Relaxed structures: In2AsSb

In In2AsSb, every In atom was replaced by Al or Ga. Each began in the structure of In2AsSb, and the atoms and the lattice relaxed within its symmetry.

Ga2AsSb (R3m), held on the lattice of In2AsSb, relaxed in LDA (GPAW):
{"group": "R3m", "cell": {"a": 4.399, "c": 21.581}, "sites": [["As", "3a", 0, 0, 0.624], ["Ga", "3a", 0, 0, 0.5046], ["Ga", "3a", 0, 0, 0.9957], ["Sb", "3a", 0, 0, 0.1258]]}
